Relaxed structures: HfW2C2

In HfW2C2, every W atom was replaced by V, Cr or Mo. Each began in the structure of HfW2C2, and the atoms and the lattice relaxed within its symmetry.

HfW2C2 (R-3m), relaxed in PBEsol (VASP):
{"group": "R-3m", "cell": {"a": 3.074, "c": 22.274}, "sites": [["C", "6c", 0, 0, 0.3968], ["Hf", "3a", 0, 0, 0], ["W", "6c", 0, 0, 0.2177]]}

HfV2C2 (R-3m), relaxed in PBEsol (VASP):
{"group": "R-3m", "cell": {"a": 3.032, "c": 21.417}, "sites": [["C", "6c", 0, 0, 0.401], ["Hf", "3a", 0, 0, 0], ["V", "6c", 0, 0, 0.2184]]}

HfCr2C2 (R-3m), unstable to distortion according to a learned potential, relaxed in r2SCAN (VASP):
{"group": "R-3m", "cell": {"a": 3.023, "c": 20.684}, "sites": [["C", "6c", 0, 0, 0.4044], ["Cr", "6c", 0, 0, 0.2178], ["Hf", "3a", 0, 0, 0]]}

HfMo2C2 (R-3m), relaxed in r2SCAN (VASP):
{"group": "R-3m", "cell": {"a": 3.102, "c": 22.294}, "sites": [["C", "6c", 0, 0, 0.3968], ["Hf", "3a", 0, 0, 0], ["Mo", "6c", 0, 0, 0.2185]]}

HfCr2C2 (R-3m), held on the lattice of HfW2C2, spin-polarized, relaxed in PBEsol (VASP):
{"group": "R-3m", "cell": {"a": 3.074, "c": 22.274}, "sites": [["C", "6c", 0, 0, 0.4014], ["Cr", "6c", 0, 0, 0.224], ["Hf", "3a", 0, 0, 0]]}

HfCr2C2 (R-3m), held on the lattice of HfW2C2, spin-polarized, relaxed in r2SCAN (VASP) (doubtful):
{"group": "R-3m", "cell": {"a": 3.091, "c": 22.37}, "sites": [["C", "6c", 0, 0, 0.3987], ["Cr", "6c", 0, 0, 0.2253], ["Hf", "3a", 0, 0, 0]]}
